Relaxed structures: Li3H3N2

In Li3H3N2, one N atom in 8 (4-fold site) was replaced by O or S. All runs used one cell of 32 atoms, in which the atoms and the lattice relaxed.

Li3H3N2 (Pm), relaxed in r2SCAN (VASP):
{"group": "Pm", "cell": {"a": 3.673, "b": 3.392, "c": 5.137, "beta": 90.26}, "sites": [["H", "1b", 0.1441, 0.5, 0.6127], ["H", "2c", 0.4236, 0.2326, 0.3199], ["Li", "1a", 0.0024, 0, 0.0043], ["Li", "1a", 0.8435, 0, 0.5674], ["Li", "1b", 0.4943, 0.5, 0.9229], ["N", "1a", 0.5246, 0, 0.2159], ["N", "1b", 0.9718, 0.5, 0.771]]}

O substituting for N (4-fold site) in Li3H3N2 (Pm), 1 in 8, relaxed in r2SCAN (VASP):
32
Lattice="0 -6.8047 0 -3.769 -3.4024 -5.4189 3.7725 3.4024 -5.1796" pbc="T T T"
N -0.15 -5.101 -9.427
N -0.15 -1.703 -9.427
H 0.418 -5.075 -8.557
H 0.418 -1.729 -8.557
Li -0.709 -3.402 -8.371
Li -0.488 -6.805 -8.28
H -2.15 -7.595 -7.039
H -2.15 -6.014 -7.039
H -2.222 -4.193 -6.973
H -2.222 -2.612 -6.973
H 1.557 -4.21 -6.807
H 1.557 -2.595 -6.807
H 1.918 -0.781 -6.826
H 1.918 0.781 -6.826
O 2.516 0 -6.617
N -1.779 -6.805 -6.505
N -1.793 -3.402 -6.482
N 2.022 -3.402 -6.346
Li -3.674 -6.805 -5.384
Li -0.04 -3.402 -5.445
Li -0.16 -6.805 -5.325
Li 3.745 -3.402 -5.196
Li -1.95 -5.021 -4.936
Li -1.95 -1.783 -4.936
Li 1.833 -4.906 -4.722
Li 1.833 -1.898 -4.722
N -0.126 -5.117 -4.192
N -0.126 -1.687 -4.192
H 0.397 -5.236 -3.305
H 0.397 -1.568 -3.305
Li -0.434 -3.402 -3.214
Li -0.786 -6.805 -3.081

O substituting for N (4-fold site) in Li3H3N2 (Pm), 1 in 8, relaxed in PBEsol (VASP):
32
Lattice="0 -6.8017 0 -3.7232 -3.4008 -5.3436 3.8241 3.4008 -5.1754" pbc="T T T"
N -0.041 -5.099 -9.345
N -0.041 -1.703 -9.345
H 0.524 -5.071 -8.462
H 0.524 -1.73 -8.462
Li -0.638 -3.401 -8.303
Li -0.41 -6.802 -8.206
H -2.08 -7.604 -7.011
H -2.08 -5.999 -7.011
H -2.188 -4.201 -6.917
H -2.188 -2.601 -6.917
H 1.585 -4.216 -6.793
H 1.585 -2.586 -6.793
H 1.934 -0.792 -6.833
H 1.934 0.792 -6.833
O 2.52 0 -6.581
N -1.73 -6.802 -6.459
N -1.753 -3.401 -6.425
N 2.059 -3.401 -6.329
Li 0.009 -3.401 -5.395
Li -3.617 -6.802 -5.312
Li -0.103 -6.802 -5.283
Li 3.802 -3.401 -5.198
Li -1.898 -5.009 -4.857
Li -1.898 -1.793 -4.857
Li 1.892 -4.901 -4.697
Li 1.892 -1.901 -4.697
N -0.067 -5.115 -4.144
N -0.067 -1.687 -4.144
H 0.472 -5.263 -3.261
H 0.472 -1.538 -3.261
Li -0.367 -3.401 -3.147
Li -0.771 -6.802 -3.043

S substituting for N (4-fold site) in Li3H3N2 (Pm), 1 in 8, spin-polarized, relaxed in PBEsol (VASP) (doubtful):
32
Lattice="0 -6.863 0 -3.87 -3.4315 -5.3119 3.9727 3.4315 -5.1328" pbc="T T T"
Li 0.114 -3.432 -10.341
N 0.036 -5.134 -9.206
N 0.036 -1.729 -9.206
H 0.635 -5.024 -8.361
H 0.635 -1.839 -8.361
Li -0.692 -3.432 -8.176
Li 0.093 0 -8.1
H -1.81 -7.663 -7.027
H -1.81 -6.063 -7.027
H -2.209 -4.206 -6.88
H -2.209 -2.657 -6.88
N -2.109 -6.863 -6.426
H 1.465 -4.265 -6.43
H 1.465 -2.598 -6.43
N -1.848 -3.432 -6.278
S 1.829 0 -6.332
N 1.912 -3.432 -5.996
Li -0.296 -6.863 -5.161
Li -0.194 -3.432 -5.064
Li 3.914 -3.432 -5.095
Li -2.153 -8.607 -5.02
Li -2.153 -5.119 -5.02
Li 2.174 -1.804 -4.682
Li 2.174 1.804 -4.682
N -0.52 -5.137 -3.839
N -0.52 -1.726 -3.839
H 0.329 -5.478 -3.326
H 0.329 -1.385 -3.326
H -1.174 -4.805 -3.091
H -1.174 -2.058 -3.091
Li -1.08 -6.863 -2.707
Li 0.039 -3.432 -2.415
